Relaxed structures: Na3AgO

Biaxial strain was applied to Na3AgO in the (001) plane. Positive strain is tensile. Indices refer to the conventional cell of the ordered crystal (Pm-3m). The atoms and the rest of the lattice relaxed, so that the only stress is the imposed one.

Na3AgO (Pm-3m), -0.8% biaxial strain in the (001) plane, relaxed in PBEsol (Quantum ESPRESSO):
{"group": "P4/mmm", "cell": {"a": 4.566, "c": 4.623}, "sites": [["Ag", "1a", 0, 0, 0], ["Na", "1c", 0.5, 0.5, 0], ["Na", "2e", 0, 0.5, 0.5], ["O", "1d", 0.5, 0.5, 0.5]]}

Na3AgO (Pm-3m), -1.6% biaxial strain in the (001) plane, relaxed in PBEsol (Quantum ESPRESSO):
{"group": "P4/mmm", "cell": {"a": 4.529, "c": 4.644}, "sites": [["Ag", "1a", 0, 0, 0], ["Na", "1c", 0.5, 0.5, 0], ["Na", "2e", 0, 0.5, 0.5], ["O", "1d", 0.5, 0.5, 0.5]]}

Na3AgO (Pm-3m), -2.4% biaxial strain in the (001) plane, relaxed in PBEsol (Quantum ESPRESSO):
{"group": "P4/mmm", "cell": {"a": 4.493, "c": 4.664}, "sites": [["Ag", "1a", 0, 0, 0], ["Na", "1c", 0.5, 0.5, 0], ["Na", "2e", 0, 0.5, 0.5], ["O", "1d", 0.5, 0.5, 0.5]]}

Na3AgO (Pm-3m), -2.4% biaxial strain in the (001) plane, other dimensions held, relaxed in PBEsol (Quantum ESPRESSO):
{"group": "P4/mmm", "cell": {"a": 4.493, "c": 4.603}, "sites": [["Ag", "1a", 0, 0, 0], ["Na", "1c", 0.5, 0.5, 0], ["Na", "2e", 0, 0.5, 0.5], ["O", "1d", 0.5, 0.5, 0.5]]}
